Relaxed structures: RbKZn2P2

Films of RbKZn2P2 with (11-20) faces were cut to different thicknesses. Each has the bulk's composition, and bare surfaces. The in-plane lattice was held at the bulk's, and all atoms relaxed.

RbKZn2P2 (P-3m1), relaxed in r2SCAN:
{"group": "P-3m1", "cell": {"a": 4.071, "c": 10.504}, "sites": [["K", "1b", 0, 0, 0.5], ["P", "2d", "1/3", "2/3", 0.7414], ["Rb", "1a", 0, 0, 0], ["Zn", "2d", "1/3", "2/3", 0.2591]]}

RbKZn2P2 (P-3m1), relaxed in r2SCAN+rVV10:
{"group": "P-3m1", "cell": {"a": 4.058, "c": 10.384}, "sites": [["K", "1b", 0, 0, 0.5], ["P", "2d", "1/3", "2/3", 0.7413], ["Rb", "1a", 0, 0, 0], ["Zn", "2d", "1/3", "2/3", 0.2593]]}

The (11-20) surface of RbKZn2P2 (P-3m1), 4.0 Å film, relaxed in r2SCAN:
12
Lattice="10.504 0 0 0 7.0518 0 0 0 15.0246" pbc="T T F"
Rb 0 3.526 5.403
P 2.642 1.489 6.242
K 5.252 3.526 6.152
P 7.862 5.562 6.242
Zn 8.039 0.451 7.257
Zn 2.465 6.601 7.257
Zn 2.465 3.075 7.768
Zn 8.039 3.977 7.768
P 7.862 2.037 8.783
P 2.642 5.015 8.783
K 5.252 0 8.873
Rb 0 0 9.621

The (11-20) surface of RbKZn2P2 (P-3m1), 4.0 Å film, relaxed in PBEsol:
12
Lattice="10.3827 0 0 0 7.0133 0 0 0 15.0246" pbc="T T F"
Rb 0 3.507 5.295
P 2.586 1.583 6.224
K 5.191 3.507 6.184
P 7.796 5.43 6.224
Zn 8.007 0.338 7.274
Zn 2.376 6.676 7.274
Zn 2.376 3.169 7.75
Zn 8.007 3.844 7.75
K 5.191 0 8.84
P 7.796 1.924 8.8
P 2.586 5.09 8.8
Rb 0 0 9.729

The (11-20) surface of RbKZn2P2 (P-3m1), 4.0 Å film, relaxed in r2SCAN+rVV10:
12
Lattice="10.3835 0 0 0 7.0295 0 0 0 15.0246" pbc="T T F"
Rb 0 3.515 5.428
P 2.611 1.412 6.245
K 5.192 3.515 6.206
P 7.773 5.618 6.245
Zn 7.966 0.535 7.241
Zn 2.418 6.494 7.241
Zn 2.418 2.98 7.783
Zn 7.966 4.05 7.783
K 5.192 0 8.819
P 7.773 2.103 8.779
P 2.611 4.926 8.779
Rb 0 0 9.597

The (11-20) surface of RbKZn2P2 (P-3m1), 6.1 Å film, relaxed in r2SCAN:
18
Lattice="10.504 0 0 0 7.0518 0 0 0 17.0492" pbc="T T F"
Rb 0 3.526 6.033
K 5.252 3.526 6.229
P 2.709 1.382 6.343
P 7.795 5.67 6.343
Zn 7.801 0.704 7.017
Zn 2.704 6.348 7.017
Rb 0 0 8.525
K 5.252 0 8.525
Zn 2.691 2.161 8.525
P 7.803 2.416 8.525
P 2.701 4.635 8.525
Zn 7.813 4.891 8.525
Zn 7.801 0.704 10.032
Zn 2.704 6.348 10.032
P 2.709 1.382 10.706
P 7.795 5.67 10.706
K 5.252 3.526 10.821
Rb 0 3.526 11.016

The (11-20) surface of RbKZn2P2 (P-3m1), 6.1 Å film, relaxed in PBEsol:
18
Lattice="10.3827 0 0 0 7.0133 0 0 0 17.0492" pbc="T T F"
Rb 0 3.507 6.093
P 2.673 1.395 6.342
K 5.191 3.507 6.269
P 7.71 5.618 6.342
Zn 7.716 0.69 7.023
Zn 2.667 6.323 7.023
Rb 0 0 8.525
K 5.191 0 8.525
Zn 2.656 2.146 8.525
P 7.723 2.409 8.525
P 2.659 4.604 8.525
Zn 7.727 4.868 8.525
Zn 7.716 0.69 10.026
Zn 2.667 6.323 10.026
P 2.673 1.395 10.707
P 7.71 5.618 10.707
K 5.191 3.507 10.78
Rb 0 3.507 10.956

The (11-20) surface of RbKZn2P2 (P-3m1), 6.1 Å film, relaxed in r2SCAN+rVV10:
18
Lattice="10.3835 0 0 0 7.0295 0 0 0 17.0492" pbc="T T F"
Rb 0 3.515 6.056
K 5.192 3.515 6.234
P 2.681 1.356 6.345
P 7.703 5.673 6.345
Zn 7.71 0.73 7.013
Zn 2.673 6.3 7.013
Rb 0 0 8.525
K 5.192 0 8.525
Zn 2.662 2.134 8.525
P 7.718 2.436 8.525
P 2.666 4.594 8.525
Zn 7.721 4.895 8.525
Zn 7.71 0.73 10.037
Zn 2.673 6.3 10.037
P 2.681 1.356 10.704
P 7.703 5.673 10.704
K 5.192 3.515 10.815
Rb 0 3.515 10.993

The (11-20) surface of RbKZn2P2 (P-3m1), 6.1 Å film, relaxed in HSE06:
18
Lattice="10.5527 0 0 0 7.1046 0 0 0 17.0492" pbc="T T F"
Rb 0 3.552 6.007
K 5.276 3.552 6.222
P 2.714 1.452 6.327
P 7.839 5.653 6.327
Zn 7.839 0.652 6.991
Zn 2.713 6.452 6.991
Rb 0 0 8.525
K 5.276 0 8.525
Zn 2.696 2.228 8.525
P 7.836 2.366 8.525
P 2.717 4.739 8.525
Zn 7.856 4.876 8.525
Zn 7.839 0.652 10.058
Zn 2.713 6.452 10.058
P 2.714 1.452 10.722
P 7.839 5.653 10.722
K 5.276 3.552 10.828
Rb 0 3.552 11.042

The (11-20) surface of RbKZn2P2 (P-3m1), 8.1 Å film, relaxed in r2SCAN:
24
Lattice="10.504 0 0 0 7.0518 0 0 0 19.0737" pbc="T T F"
Rb 0 3.526 5.925
K 5.252 3.526 6.145
P 2.697 1.385 6.338
P 7.807 5.667 6.338
Zn 7.791 0.679 7.054
Zn 2.713 6.373 7.054
Zn 2.702 2.313 8.433
Zn 7.802 4.738 8.433
P 7.784 2.353 8.539
P 2.72 4.699 8.539
Rb 0 0 8.658
K 5.252 0 8.689
Rb 0 3.526 10.416
K 5.252 3.526 10.384
P 2.72 1.173 10.535
P 7.784 5.879 10.535
Zn 7.802 1.212 10.641
Zn 2.702 5.839 10.641
Zn 2.713 2.847 12.02
Zn 7.791 4.205 12.02
P 7.807 2.141 12.735
P 2.697 4.911 12.735
K 5.252 0 12.929
Rb 0 0 13.148

The (11-20) surface of RbKZn2P2 (P-3m1), 8.1 Å film, relaxed in PBEsol:
24
Lattice="10.3827 0 0 0 7.0133 0 0 0 19.0737" pbc="T T F"
Rb 0 3.507 5.991
K 5.191 3.507 6.189
P 2.663 1.401 6.342
P 7.719 5.613 6.342
Zn 7.703 0.662 7.062
Zn 2.68 6.351 7.062
Zn 2.664 2.299 8.442
Zn 7.719 4.714 8.442
P 7.705 2.338 8.543
P 2.678 4.675 8.543
Rb 0 0 8.67
K 5.191 0 8.714
Rb 0 3.507 10.404
K 5.191 3.507 10.36
P 2.678 1.169 10.53
P 7.705 5.845 10.53
Zn 7.719 1.207 10.632
Zn 2.664 5.806 10.632
Zn 2.68 2.845 12.012
Zn 7.703 4.169 12.012
P 7.719 2.106 12.731
P 2.663 4.907 12.731
K 5.191 0 12.885
Rb 0 0 13.082

The (11-20) surface of RbKZn2P2 (P-3m1), 8.1 Å film, relaxed in r2SCAN+rVV10:
24
Lattice="10.3835 0 0 0 7.0295 0 0 0 19.0737" pbc="T T F"
Rb 0 3.515 5.958
K 5.192 3.515 6.156
P 2.669 1.367 6.343
P 7.714 5.663 6.343
Zn 7.7 0.698 7.048
Zn 2.684 6.331 7.048
Zn 2.672 2.288 8.438
Zn 7.711 4.741 8.438
P 7.696 2.364 8.537
P 2.687 4.666 8.537
Rb 0 0 8.663
K 5.192 0 8.693
Rb 0 3.515 10.411
K 5.192 3.515 10.381
P 2.687 1.151 10.536
P 7.696 5.878 10.536
Zn 7.711 1.227 10.636
Zn 2.672 5.803 10.636
Zn 2.684 2.817 12.026
Zn 7.7 4.213 12.026
P 7.714 2.148 12.731
P 2.669 4.881 12.731
K 5.192 0 12.917
Rb 0 0 13.115

The (11-20) surface of RbKZn2P2 (P-3m1), 8.1 Å film, relaxed in HSE06:
24
Lattice="10.5527 0 0 0 7.1046 0 0 0 19.0737" pbc="T T F"
Rb 0 3.552 5.882
K 5.276 3.552 6.113
P 2.703 1.442 6.305
P 7.85 5.663 6.305
Zn 7.826 0.634 7.035
Zn 2.727 6.471 7.035
Zn 2.708 2.371 8.414
Zn 7.844 4.734 8.414
P 7.823 2.322 8.534
P 2.729 4.783 8.534
Rb 0 0 8.666
K 5.276 0 8.718
Rb 0 3.552 10.408
K 5.276 3.552 10.356
P 2.729 1.23 10.539
P 7.823 5.874 10.539
Zn 7.844 1.182 10.659
Zn 2.708 5.923 10.659
Zn 2.727 2.918 12.039
Zn 7.826 4.186 12.039
P 7.85 2.111 12.769
P 2.703 4.994 12.769
K 5.276 0 12.961
Rb 0 0 13.192

The (11-20) surface of RbKZn2P2 (P-3m1), 10.1 Å film, relaxed in r2SCAN:
30
Lattice="10.504 0 0 0 7.0518 0 0 0 21.0983" pbc="T T F"
Rb 0 3.526 5.941
K 5.252 3.526 6.168
P 2.703 1.364 6.335
P 7.801 5.688 6.335
Zn 7.786 0.702 7.049
Zn 2.718 6.349 7.049
Zn 2.705 2.274 8.447
Zn 7.799 4.778 8.447
Rb 0 0 8.54
P 7.786 2.386 8.537
P 2.718 4.666 8.537
K 5.252 0 8.603
Zn 7.794 1.137 10.549
P 2.716 1.206 10.549
Rb 0 3.526 10.549
K 5.252 3.526 10.549
P 7.788 5.845 10.549
Zn 2.71 5.914 10.549
K 5.252 0 12.496
Rb 0 0 12.558
P 7.786 2.386 12.561
P 2.718 4.666 12.561
Zn 2.705 2.274 12.652
Zn 7.799 4.778 12.652
Zn 7.786 0.702 14.049
Zn 2.718 6.349 14.049
P 2.703 1.364 14.763
P 7.801 5.688 14.763
K 5.252 3.526 14.93
Rb 0 3.526 15.157

The (11-20) surface of RbKZn2P2 (P-3m1), 10.1 Å film, relaxed in PBEsol:
30
Lattice="10.3827 0 0 0 7.0133 0 0 0 21.0983" pbc="T T F"
Rb 0 3.507 6.015
K 5.191 3.507 6.221
P 2.668 1.376 6.343
P 7.714 5.637 6.343
Zn 7.699 0.688 7.063
Zn 2.684 6.325 7.063
Zn 2.669 2.26 8.456
P 7.705 2.373 8.549
P 2.678 4.64 8.549
Zn 7.714 4.753 8.456
Rb 0 0 8.56
K 5.191 0 8.63
Zn 7.713 1.13 10.549
P 2.675 1.204 10.549
Rb 0 3.507 10.549
K 5.191 3.507 10.549
P 7.708 5.809 10.549
Zn 2.67 5.884 10.549
Rb 0 0 12.538
K 5.191 0 12.468
P 7.705 2.373 12.55
P 2.678 4.64 12.55
Zn 2.669 2.26 12.642
Zn 7.714 4.753 12.642
Zn 7.699 0.688 14.035
Zn 2.684 6.325 14.035
P 2.668 1.376 14.756
P 7.714 5.637 14.756
K 5.191 3.507 14.878
Rb 0 3.507 15.083

The (11-20) surface of RbKZn2P2 (P-3m1), 10.1 Å film, relaxed in r2SCAN+rVV10:
30
Lattice="10.3835 0 0 0 7.0295 0 0 0 21.0983" pbc="T T F"
Rb 0 3.515 5.976
K 5.192 3.515 6.18
P 2.675 1.35 6.34
P 7.709 5.679 6.34
Zn 7.696 0.716 7.047
Zn 2.687 6.314 7.047
Zn 2.676 2.255 8.45
P 7.699 2.391 8.54
P 2.685 4.638 8.54
Zn 7.707 4.774 8.45
Rb 0 0 8.56
K 5.192 0 8.612
Zn 7.703 1.146 10.549
P 2.687 1.192 10.549
Rb 0 3.515 10.549
K 5.192 3.515 10.549
P 7.696 5.837 10.549
Zn 2.68 5.883 10.549
Rb 0 0 12.539
K 5.192 0 12.486
Zn 2.676 2.255 12.648
P 7.699 2.391 12.558
P 2.685 4.638 12.558
Zn 7.707 4.774 12.648
Zn 7.696 0.716 14.051
Zn 2.687 6.314 14.051
P 2.675 1.35 14.758
P 7.709 5.679 14.758
K 5.192 3.515 14.919
Rb 0 3.515 15.122

The (11-20) surface of RbKZn2P2 (P-3m1), 10.1 Å film, relaxed in HSE06:
30
Lattice="10.5527 0 0 0 7.1046 0 0 0 21.0983" pbc="T T F"
Rb 0 3.552 5.901
K 5.276 3.552 6.143
P 2.71 1.409 6.301
P 7.843 5.696 6.301
Zn 7.821 0.674 7.016
Zn 2.732 6.431 7.016
Zn 2.713 2.319 8.428
Zn 7.84 4.785 8.428
Rb 0 0 8.523
P 7.824 2.369 8.519
P 2.728 4.735 8.519
K 5.276 0 8.605
Zn 7.837 1.122 10.549
P 2.72 1.242 10.549
Rb 0 3.552 10.549
K 5.276 3.552 10.549
P 7.832 5.863 10.549
Zn 2.715 5.983 10.549
K 5.276 0 12.493
Rb 0 0 12.575
P 7.824 2.369 12.579
P 2.728 4.735 12.579
Zn 2.713 2.319 12.67
Zn 7.84 4.785 12.67
Zn 7.821 0.674 14.082
Zn 2.732 6.431 14.082
P 2.71 1.409 14.797
P 7.843 5.696 14.797
K 5.276 3.552 14.956
Rb 0 3.552 15.197
